Relaxed structures: Fe2HfO4

In Fe2HfO4, a fraction x of the Hf atoms was replaced by Mn. Every composition used one cell of 14 atoms with 2 of these sites, and the atoms and the lattice relaxed.

Fe2MnO4 (Fd-3m), spin-polarized, not the ground state, relaxed in PBE (GPAW) (doubtful):
{"group": "Fd-3m", "origin": 2, "cell": {"a": 8.49}, "sites": [["Fe", "16c", 0, 0, 0], ["Mn", "8b", 0.125, 0.125, 0.625], ["O", "32e", 0.0069, 0.0069, 0.2431]]}
